Crystal record: CoPd3Sn2Bi2 (Cmc21)

The starting structure is that of Pd2PbBi (Cmc21), with the Pd on one of its sites replaced by Co, and Pb replaced by Sn.

VASP relaxed the atoms and the lattice in PBE, with PBE PAW potentials (Co, Pd, Sn_d, Bi), a 520 eV cutoff, Gaussian smearing of 0.1 eV and 5×5×3 k-points along the computed cell's own vectors. The spins are collinear and spin–orbit coupling is left out, so no moment has an orbital part. An atom's moment is the part within a sphere round it, so the atoms' moments needn't add up to the cell's. In a test, such moments on V to Ni lay typically 0.2 to 0.4 μB from measured ordered moments. In a test, a search of spin orders like the one below ended with antiparallel spins for three in four known antiferromagnets, and with parallel ones for seven in eight ferromagnets.

Computing times, on virtual CPUs of a shared Intel Xeon server
Method | k-points | Work | Runs | Total CPU time
PBE (VASP) | 5×5×3 | 1 cell of 16 atoms, relaxed | 8 | 4.2 h
A total includes any relaxation, mostly from another method's geometry, and further runs for band edges, spin states, other properties or references, whose cells and meshes can differ.

The PBE formation energy is against the pure elements, each relaxed by the same method, and has no fitted corrections. In a test on known compounds, such values lay typically 0.05 eV per atom from measured enthalpies, and over 0.18 in one case of ten. It doesn't show whether the crystal is stable against other compounds.

The crystal is orthorhombic (Cmc21). Its 16-atom cell in JSON:
{"lattice_angstrom": [[4.1602, -3.6407, 0.0], [4.1602, 3.6407, 0.0], [0.0, 0.0, 10.614]], "species": ["Co", "Co", "Pd", "Pd", "Pd", "Pd", "Pd", "Pd", "Sn", "Sn", "Sn", "Sn", "Bi", "Bi", "Bi", "Bi"], "fractional": [[0.3225, 0.6775, 0.74], [0.6775, 0.3225, 0.24], [0.6218, 0.8479, 0.563], [0.0811, 0.9189, 0.2354], [0.3782, 0.1521, 0.063], [0.8479, 0.6218, 0.063], [0.9189, 0.0811, 0.7354], [0.1521, 0.3782, 0.563], [0.8749, 0.1251, 0.0101], [0.6528, 0.3472, 0.4949], [0.3472, 0.6528, 0.9949], [0.1251, 0.8749, 0.5101], [0.5979, 0.8397, 0.2887], [0.4021, 0.1603, 0.7887], [0.1603, 0.4021, 0.2887], [0.8397, 0.5979, 0.7887]]}

Spin moments in μB, in the same order of atoms:
PBE: 0.95 −0.95 −0.01 0.00 0.01 0.01 0.00 −0.01 0.01 0.00 0.00 −0.01 0.02 −0.02 0.02 −0.02

Property | Method and value
Net spin moment of the 16-atom cell | PBE gives 0.00 μB
Formation energy | PBE gives −0.198 eV/atom
Volume | PBE gives 20.09 Å³ per atom

In PBE the state given has antiparallel spins that cancel, and no gap or one of under 0.1 eV. Its spins started with sizes of 2.5 μB on Co. The crystal was first relaxed from a start with parallel spins, and one other pattern of signs was then tried at that geometry. That lay 11 meV per atom of Co below the first state, so it was relaxed in its turn and is the one given. The first had parallel spins, with a net moment of 1.08 μB for this cell. An order that wasn't tried may lie lower. The relaxation kept the symmetry of the atoms and their starting spins. Any distortions of under 0.02 Å were then averaged out.